Relaxed structures: NbS2

Superlattices of NbS2 and WS2 were built with (0001) interfaces. Each has n planes of Nb and then n of W, and n was varied. Each stands free: its atoms and lattice relaxed, so the two kinds of layer share one in-plane lattice. The two pure crystals are given unstrained, in the same structure.

NbWS4 (R-3m), 1 + 1 superlattice, unstable to distortion according to a learned potential, relaxed in rev-vdW-DF2 (VASP):
{"group": "R-3m", "cell": {"a": 3.271, "c": 36.331}, "sites": [["Nb", "3b", 0, 0, 0.5], ["S", "6c", 0, 0, 0.123], ["S", "6c", 0, 0, 0.3758], ["W", "3a", 0, 0, 0]]}

NbWS4 (R-3m), 2 + 2 superlattice, unstable to distortion according to a learned potential, relaxed in r2SCAN+D3(BJ) (VASP):
{"group": "R-3m", "cell": {"a": 3.291, "c": 72.483}, "sites": [["Nb", "6c", 0, 0, 0.1246], ["S", "6c", 0, 0, 0.0621], ["S", "6c", 0, 0, 0.1872], ["S", "6c", 0, 0, 0.3128], ["S", "6c", 0, 0, 0.4364], ["W", "6c", 0, 0, 0.3747]]}

NbWS4 (R-3m), 2 + 2 superlattice, unstable to distortion according to a learned potential, relaxed in rev-vdW-DF2 (VASP):
{"group": "R-3m", "cell": {"a": 3.27, "c": 72.675}, "sites": [["Nb", "6c", 0, 0, 0.1246], ["S", "6c", 0, 0, 0.0626], ["S", "6c", 0, 0, 0.1869], ["S", "6c", 0, 0, 0.3133], ["S", "6c", 0, 0, 0.4361], ["W", "6c", 0, 0, 0.3746]]}
